Al2InGa3Sb6 (P31m)

This crystal was derived from InGaSb2 (P3m1; itself made from GaP by substitution) by replacing 66.7% of the In by Al in an ordered pattern.

The geometry is from PBEsol (our DFT code, 420 eV cutoff) under symmetry constraints. Single-point runs followed with the hybrid HSE06 (VASP). Values from the machine-learned potential PET-OMAD-S follow a separate relaxation.

Computing times, on virtual CPUs of a shared Intel Xeon (Granite Rapids) server
Method | k-points | One run
PBEsol (our DFT code) | 4×4×4 | 2.6 min on 1 CPU
HSE06 (VASP) | 2×2×2 | not given
PET-OMAD-S | n/a | under 1 s on 1 CPU
One run is the wall time to compute the 12-atom cell from scratch, at fixed geometry with those k-points, plus any analysis of its bands, orbitals and charges, which differs between methods.

Property | PBEsol | HSE06 | PET-OMAD-S
Band gap (eV) | 0.00 | 0.70 | n/a
Formation energy (eV/atom) | −0.098 | n/a | −0.105
Volume per atom (Å³) | 29.69 | n/a | 29.66
Bulk modulus (GPa) | 50 | n/a | 49

It has no band gap in PBEsol.

At 0 K, PBEsol finds no imaginary vibration at the zone centre.

data_Al2InGa3Sb6
_symmetry_space_group_name_H-M 'P31m'
_symmetry_Int_Tables_number 157
_cell_length_a 7.561
_cell_length_b 7.561
_cell_length_c 7.197
_cell_angle_alpha 90
_cell_angle_beta 90
_cell_angle_gamma 120
loop_
_atom_site_label
_atom_site_fract_x
_atom_site_fract_y
_atom_site_fract_z
Ga1 0 0.6628 0.0001
Al1 0.3333 0.6667 0.5
In1 0 0 0.4989
Sb1 0.3333 0.6667 0.1275
Sb2 0 0 0.1077
Sb3 0 0.6522 0.6313

Al has 4 Sb at 2.64 to 2.68 Å; In has 4 Sb at 2.80 to 2.81 Å; Ga has 4 Sb at 2.66 to 2.67 Å.